Crystal record: Cr2PtBC (Cmcm)

The starting structure is that of Cr2IrB2 (Cmcm), with the B on one of its sites replaced by C, and Ir replaced by Pt.

VASP relaxed the atoms and the lattice in PBE, with PBE PAW potentials (B, C, Cr_pv, Pt), a 520 eV cutoff, Gaussian smearing of 0.1 eV and 10×10×2 k-points along the computed cell's own vectors. The spins are collinear and spin–orbit coupling is left out, so no moment has an orbital part. An atom's moment is the part within a sphere round it, so the atoms' moments needn't add up to the cell's. In a test, a search of spin orders like the one below ended with antiparallel spins for three in four known antiferromagnets, and with parallel ones for seven in eight ferromagnets.

Computing times, on virtual CPUs of a shared server
Method | k-points | Work | Runs | Total CPU time
PBE (VASP) | 10×10×2 | 1 cell of 20 atoms, relaxed | 4 | 11 h
A total includes any relaxation, mostly from another method's geometry, and further runs for band edges, spin states, other properties or references, whose cells and meshes can differ.

The atoms moved far, or the cell changed much in shape, as it relaxed. So its bonds may not be those of the starting structure. The PBE formation energy is against the pure elements, each relaxed by the same method, and has no fitted corrections. In a test on known compounds, such values lay typically 0.05 eV per atom from measured enthalpies, and over 0.18 in one case of ten.

The crystal is orthorhombic (Cmcm). Its 20-atom cell in fractional coordinates:
a, b, c = 5.826, 5.826, 12.936 Å; α, β, γ = 90°, 90°, 152.51°
B 0.8067 0.1933 0.8875
B 0.8067 0.1933 0.6125
B 0.1933 0.8067 0.1125
B 0.1933 0.8067 0.3875
C 0.6779 0.3221 0.8338
C 0.3221 0.6779 0.1662
C 0.6779 0.3221 0.6662
C 0.3221 0.6779 0.3338
Cr 0.8307 0.1693 0.4425
Cr 0.9181 0.0819 0.25
Cr 0.0819 0.9181 0.75
Cr 0.2884 0.7116 0.75
Cr 0.7116 0.2884 0.25
Cr 0.1693 0.8307 0.5575
Cr 0.1693 0.8307 0.9425
Cr 0.8307 0.1693 0.0575
Pt 0.4547 0.5453 0.9005
Pt 0.4547 0.5453 0.5995
Pt 0.5453 0.4547 0.4005
Pt 0.5453 0.4547 0.0995

Spin moments in μB, in the same order of atoms:
PBE: −0.01 −0.01 −0.01 −0.01 −0.01 −0.01 −0.01 −0.01 0.28 −0.13 −0.13 0.29 0.29 0.28 0.28 0.28 0.02 0.02 0.02 0.02

Property | Method and value
Net spin moment of the 20-atom cell | PBE gives 1.49 μB
Formation energy | PBE gives 0.025 eV/atom
Volume | PBE gives 10.13 Å³ per atom

In PBE the state given has parallel spins, and no gap or one of under 0.1 eV. Its spins started with sizes of 3 μB on Cr. The crystal was first relaxed from a start with parallel spins, and two other patterns of signs were then tried at that geometry. The first state is the one given. The nearest other had antiparallel spins that cancel, and lay 1 meV per atom of Cr above it. So small a difference leaves the true order open. The relaxation kept the symmetry of the atoms and their starting spins. Any distortions of under 0.02 Å were then averaged out.

As the formation energy is positive, the crystal is unstable against its elements in this method.